Crystal record: BaSrCu4O6 (C2/m)

BaSrCu4O6 was modelled from SrCu2O3 (Cmmm) by replacing 50% of the Sr by Ba in an ordered pattern.

How was it computed?
The geometry is from r2SCAN (our DFT code, 500 eV cutoff) under symmetry constraints. Values from the hybrid HSE06 (our DFT code) and PBEsol (our DFT code) follow a separate relaxation.

Computing times, on virtual CPUs of a shared AMD EPYC server
Method | k-points | One run
r2SCAN (our DFT code) | 6×6×5 | 1.9 min on 1 CPU
r2SCAN (VASP) | 6×6×5 | not given
PBEsol (our DFT code) | 6×6×5 | 76 s on 1 CPU
SCAN (VASP) | 6×6×5 | not given
MN12-L (VASP) | 6×6×5 | not given
HSE06 (our DFT code) | 6×6×5 | 67 s on 6 CPUs
One run is the wall time to compute the 12-atom cell from scratch, at fixed geometry with those k-points, plus any analysis of its bands, orbitals and charges, which differs between methods.

What does the calculation predict?
Property | r2SCAN | HSE06 | PBEsol
Formation energy (eV/atom) | −1.473 | −1.220 | −1.343
Volume per atom (Å³) | 14.09 | 14.17 | 13.85
Bulk modulus (GPa) | n/a | 97 | 100
Shear modulus (GPa) | n/a | 46 | 45
Debye temperature from elasticity (K) | n/a | 393 | 388

It has no band gap in r2SCAN. It has none in HSE06 either.

What is known of its stability?
At 0 K, r2SCAN finds no imaginary vibration at the zone centre, though HSE06 finds it unstable, with imaginary vibration at the zone centre (down to 265i cm⁻¹). Its r2SCAN energy of mixing from SrCu2O3 and BaCu2O3 in the Cmmm structure is +11 meV/atom.

Where are the atoms?
The crystal is monoclinic (C2/m). Its primitive cell in extended XYZ format, in Å:
12
Lattice="3.9656 -0.0003 3.7168 -3.9656 0.0003 3.7168 1.9832 -5.7365 0" pbc="T T T"
O 1.983 0 1.858
O -1.983 0 1.858
O 1.985 -3.762 1.953
O 1.985 -3.762 5.481
O -0.002 -1.975 5.481
O -0.002 -1.975 1.953
Cu 1.982 -1.889 1.89
Cu 1.982 -1.889 5.544
Cu 0.001 -3.848 5.544
Cu 0.001 -3.848 1.89
Ba 0 0 0
Sr 0 0 3.717